Relaxed structures: La3Au8Al3

One point defect at a time was put into La3Au8Al3: Au-on-Al antisite (8-fold site); Al vacancy (5-fold site); La vacancy (8-fold site). The perfect cell has 28 atoms. Its lattice was held, and the atoms relaxed.

La3Au8Al3 (P-1), relaxed in r2SCAN:
{"group": "P-1", "cell": {"a": 4.605, "b": 8.686, "c": 8.758, "alpha": 63.0, "beta": 74.76, "gamma": 74.63}, "sites": [["Al", "1g", 0, 0.5, 0.5], ["Al", "2i", 0.3274, 0.3425, 0.0029], ["Au", "2i", 0.1177, 0.1651, 0.5989], ["Au", "2i", 0.1416, 0.5633, 0.1536], ["Au", "2i", 0.3591, 0.0368, 0.2452], ["Au", "2i", 0.4857, 0.3438, 0.6842], ["La", "1a", 0, 0, 0], ["La", "2i", 0.2945, 0.7417, 0.6692]]}

La3Au8Al3 (P-1), relaxed in PBEsol:
{"group": "P-1", "cell": {"a": 4.587, "b": 8.588, "c": 8.59, "alpha": 107.8, "beta": 105.48, "gamma": 105.49}, "sites": [["Al", "1h", 0.5, 0.5, 0.5], ["Al", "2i", 0.3338, 0.6631, 0.0043], ["Au", "2i", 0.171, 0.6608, 0.6816], ["Au", "2i", 0.2858, 0.1635, 0.4077], ["Au", "2i", 0.2933, 0.4337, 0.1529], ["Au", "2i", 0.3898, 0.0348, 0.7451], ["La", "1a", 0, 0, 0], ["La", "2i", 0.0294, 0.7358, 0.323]]}

A neutral Au-on-Al antisite (8-fold site) in La3Au8Al3 (P-1), 28-atom cell, relaxed in r2SCAN:
{"group": "P-1", "cell": {"a": 8.686, "b": 8.758, "c": 9.21, "alpha": 105.24, "beta": 105.37, "gamma": 108.34}, "sites": [["Al", "1e", 0.5, 0.5, 0], ["Al", "2i", 0.3454, 0.9884, 0.081], ["Al", "2i", 0.3463, 0.9907, 0.5863], ["Au", "1h", 0.5, 0.5, 0.5], ["Au", "2i", 0.0458, 0.7498, 0.4443], ["Au", "2i", 0.0482, 0.7443, 0.953], ["Au", "2i", 0.1419, 0.3894, 0.3827], ["Au", "2i", 0.1669, 0.4089, 0.8943], ["Au", "2i", 0.3107, 0.2856, 0.1471], ["Au", "2i", 0.3121, 0.2864, 0.6522], ["Au", "2i", 0.4218, 0.1395, 0.3895], ["Au", "2i", 0.4365, 0.1565, 0.899], ["La", "2i", 0.0063, 0.0065, 0.7564], ["La", "2i", 0.2675, 0.6636, 0.7273], ["La", "2i", 0.27, 0.6654, 0.2392]]}

A neutral Au-on-Al antisite (8-fold site) in La3Au8Al3 (P-1), 28-atom cell, relaxed in PBEsol:
{"group": "P-1", "cell": {"a": 8.588, "b": 8.59, "c": 9.174, "alpha": 105.48, "beta": 105.49, "gamma": 107.8}, "sites": [["Al", "1e", 0.5, 0.5, 0], ["Al", "2i", 0.3403, 0.9859, 0.079], ["Al", "2i", 0.3411, 0.989, 0.5847], ["Au", "1h", 0.5, 0.5, 0.5], ["Au", "2i", 0.0443, 0.7384, 0.4409], ["Au", "2i", 0.0469, 0.7329, 0.9498], ["Au", "2i", 0.1409, 0.394, 0.3835], ["Au", "2i", 0.1655, 0.4155, 0.8957], ["Au", "2i", 0.3079, 0.2898, 0.1483], ["Au", "2i", 0.31, 0.2911, 0.652], ["Au", "2i", 0.4169, 0.1379, 0.3877], ["Au", "2i", 0.4321, 0.1558, 0.898], ["La", "2i", 0.0064, 0.0075, 0.7563], ["La", "2i", 0.2741, 0.6703, 0.7296], ["La", "2i", 0.2774, 0.6722, 0.2439]]}

A neutral Al vacancy (5-fold site) in La3Au8Al3 (P-1), 28-atom cell, relaxed in r2SCAN:
27
Lattice="-3.4764 -2.3025 -7.62 -8.4503 2.3025 0.0176 0 9.2099 0" pbc="T T T"
Au -9.649 2.3 -7.317
Au -9.685 6.911 -7.339
Au -6.245 6.979 -6.358
Au -6.363 2.241 -6.322
La -8.21 4.64 -5.631
La -8.336 -0.026 -5.481
Au -4.969 0.041 -4.992
Al -10.73 2.308 -5.045
Al -10.734 6.887 -5.025
Au -5.026 4.554 -4.834
Au -3.324 6.896 -4.558
Au -3.264 2.301 -4.284
Al -5.992 6.91 -3.807
Al -5.995 2.27 -3.737
Au -8.703 2.338 -3.398
Au -8.67 6.893 -3.324
Al -1.221 2.317 -2.591
Au -6.981 4.56 -2.485
Au -7.085 9.247 -2.517
La -3.573 4.753 -1.986
La -3.625 9.085 -2.027
Au -5.639 6.917 -1.27
Au -5.375 2.306 -1.233
Au -2.3 2.307 -0.336
La -8.362 2.288 -0.187
Au -2.214 6.915 -0.162
La -0.019 4.591 0.001

A neutral Al vacancy (5-fold site) in La3Au8Al3 (P-1), 28-atom cell, relaxed in PBEsol:
27
Lattice="-3.3905 -2.2934 -7.5499 -8.2781 2.2934 0.0342 0 9.1736 0" pbc="T T T"
La -3.42 2.276 -7.514
Au -9.392 6.9 -7.271
Au -9.336 2.278 -7.245
Au -6.315 2.248 -6.283
Au -6.166 6.936 -6.301
La -8.083 4.631 -5.519
La -8.187 -0.033 -5.383
Au -4.887 0.054 -5.005
Al -10.505 2.296 -5.021
Al -10.517 6.863 -5.001
Au -4.938 4.525 -4.847
Au -3.279 6.874 -4.526
Au -3.189 2.287 -4.226
Al -5.871 6.888 -3.754
Al -5.865 2.254 -3.709
Au -8.528 2.31 -3.316
Au -8.504 6.891 -3.226
Al -1.173 2.305 -2.517
Au -6.892 9.208 -2.464
Au -6.782 4.54 -2.442
La -3.452 4.752 -2.009
La -3.503 9.029 -2.038
Au -5.203 2.295 -1.227
Au -5.499 6.889 -1.222
Au -2.309 2.298 -0.303
La -8.179 2.283 -0.151
Au -2.208 6.886 -0.158

A neutral La vacancy (8-fold site) in La3Au8Al3 (P-1), 28-atom cell, relaxed in r2SCAN:
{"group": "P-1", "cell": {"a": 8.686, "b": 8.758, "c": 9.21, "alpha": 105.24, "beta": 105.37, "gamma": 108.34}, "sites": [["Al", "2i", 0.3482, 0.9994, 0.337], ["Al", "2i", 0.3513, 0.9963, 0.8362], ["Al", "2i", 0.4946, 0.4999, 0.2477], ["Au", "2i", 0.038, 0.765, 0.1996], ["Au", "2i", 0.047, 0.7566, 0.6973], ["Au", "2i", 0.1545, 0.351, 0.1291], ["Au", "2i", 0.1708, 0.4004, 0.643], ["Au", "2i", 0.3477, 0.3162, 0.9148], ["Au", "2i", 0.3477, 0.3166, 0.4182], ["Au", "2i", 0.4371, 0.1578, 0.148], ["Au", "2i", 0.4393, 0.1572, 0.6497], ["La", "1b", 0, 0, 0.5], ["La", "2i", 0.2486, 0.659, 0.4679], ["La", "2i", 0.2487, 0.6587, 0.9853]]}

A neutral La vacancy (8-fold site) in La3Au8Al3 (P-1), 28-atom cell, relaxed in PBEsol:
{"group": "P-1", "cell": {"a": 8.588, "b": 8.59, "c": 9.174, "alpha": 105.48, "beta": 105.49, "gamma": 107.8}, "sites": [["Al", "2i", 0.3418, 0.9988, 0.334], ["Al", "2i", 0.3457, 0.9934, 0.8355], ["Al", "2i", 0.4966, 0.5023, 0.2487], ["Au", "2i", 0.033, 0.7586, 0.198], ["Au", "2i", 0.0441, 0.7448, 0.6922], ["Au", "2i", 0.1553, 0.3526, 0.1297], ["Au", "2i", 0.168, 0.4092, 0.6451], ["Au", "2i", 0.3416, 0.3185, 0.4193], ["Au", "2i", 0.3447, 0.3184, 0.9134], ["Au", "2i", 0.4343, 0.159, 0.1476], ["Au", "2i", 0.435, 0.1532, 0.6481], ["La", "1b", 0, 0, 0.5], ["La", "2i", 0.2509, 0.6653, 0.9896], ["La", "2i", 0.2557, 0.6666, 0.4695]]}
